Relaxed structures: GaAl5N6

The amount of C in GaAl5N6 was varied, by putting it in place of one N atom (site 1 of 6) in cells of 36, 24 and 12 atoms. In each cell the atoms and the lattice relaxed.

C substituting for N (site 1 of 6) in GaAl5N6 (Cm), 5.56% C, spin-polarized, relaxed in PBE (VASP):
36
Lattice="-5.7716 4.744 -0.0143 5.7716 4.744 0.0143 1.8438 0 -7.1797" pbc="T T T"
Al 4.962 3.161 -6.783
Al -0.804 4.744 -6.796
Al 4.962 6.327 -6.783
Ga 2.282 1.577 -6.375
Ga 2.279 4.744 -6.381
Ga 2.282 7.911 -6.375
N 3.292 3.151 -5.868
N -2.47 4.744 -5.858
N 3.292 6.337 -5.868
N 0.535 1.574 -5.44
N 0.539 4.744 -5.442
N 0.535 7.914 -5.44
Al 0.453 3.159 -4.372
Al 0.453 6.329 -4.372
Al 6.295 4.744 -4.333
Al 3.555 3.116 -3.986
Al -2.164 4.744 -3.982
Al 3.555 6.372 -3.986
N -1.234 3.183 -3.48
C 4.475 4.744 -3.475
N -1.234 6.305 -3.48
N 1.857 3.139 -3.081
N -3.85 4.744 -3.077
N 1.857 6.349 -3.081
Al 1.816 1.58 -1.991
Al 1.824 4.744 -2.03
Al 1.816 7.908 -1.991
Al -0.862 3.164 -1.616
Al 4.956 4.744 -1.563
Al -0.862 6.324 -1.616
N 0.107 1.589 -1.118
N 0.104 4.744 -1.145
N 0.107 7.899 -1.118
N -2.552 3.162 -0.693
N 3.22 4.744 -0.695
N -2.552 6.326 -0.693

C substituting for N (site 1 of 6) in GaAl5N6 (Cm), 8.33% C, spin-polarized, relaxed in PBE (VASP):
24
Lattice="-5.7537 -1.5649 -0.0071 0.0149 -6.3137 -0.0057 -1.8576 3.1677 7.2515" pbc="T T T"
Al -2.641 -4.728 0.387
Al -2.647 -1.577 0.395
Ga -5.31 -6.302 0.769
Ga -5.306 -3.15 0.809
N -4.3 -4.738 1.323
N -4.311 -1.553 1.324
N -1.287 -4.744 1.732
N -1.298 -1.577 1.751
Al -1.336 -3.169 2.807
Al -1.384 0.001 2.83
Al -4.012 -4.758 3.189
Al -4.053 -1.535 3.206
N -3.068 0.01 3.74
C -3.087 -3.135 3.775
N -5.703 -4.721 4.127
N -5.742 -1.54 4.128
Al -5.765 -3.129 5.206
Al -5.808 0.02 5.235
Al -2.715 0.013 5.619
Al -2.688 -3.141 5.676
N -1.727 -1.55 6.104
N -1.749 1.58 6.139
N -4.405 0.016 6.549
N -4.401 -3.14 6.571

C substituting for N (site 1 of 6) in GaAl5N6 (Cm), 16.7% C, relaxed in PBE (VASP):
12
Lattice="0 -3.1114 0 -5.8347 1.5557 -0.004 1.8773 0 -7.3616" pbc="T T T"
Al -0.811 -1.556 -6.944
Ga -3.516 0 -6.573
N -2.49 -1.556 -6.018
N 0.584 -1.556 -5.625
Al 0.511 0 -4.518
Al -2.307 -1.556 -4.151
C -1.195 0 -3.513
N -3.942 -1.556 -3.176
Al -3.991 0 -2.046
Al -0.874 0 -1.581
N 0.138 -1.556 -1.124
N -2.6 0 -0.688
